Relaxed structures: SiSn

A uniaxial stress strained SiSn along [010]. Positive strain is tensile. The atoms and the rest of the lattice relaxed, so that the only stress is the imposed one.

SiSn (Pmma), -1% uniaxial strain along [010], relaxed in LDA (VASP):
{"group": "Pmma", "cell": {"a": 4.149, "b": 4.179, "c": 6.005}, "sites": [["Si", "2e", 0.25, 0, 0.1033], ["Sn", "2f", 0.25, 0.5, 0.3514]]}

SiSn (Pmma), -2% uniaxial strain along [010], relaxed in LDA (VASP):
{"group": "Pmma", "cell": {"a": 4.151, "b": 4.136, "c": 6.031}, "sites": [["Si", "2e", 0.25, 0, 0.1026], ["Sn", "2f", 0.25, 0.5, 0.3523]]}

SiSn (Pmma), -3% uniaxial strain along [010], relaxed in LDA (VASP):
{"group": "Pmma", "cell": {"a": 4.156, "b": 4.094, "c": 6.056}, "sites": [["Si", "2e", 0.25, 0, 0.1017], ["Sn", "2f", 0.25, 0.5, 0.3534]]}

SiSn (Pmma), -3% uniaxial strain along [010], other dimensions held, relaxed in LDA (VASP):
{"group": "Pmma", "cell": {"a": 4.147, "b": 4.094, "c": 5.978}, "sites": [["Si", "2e", 0.25, 0, 0.1015], ["Sn", "2f", 0.25, 0.5, 0.3529]]}
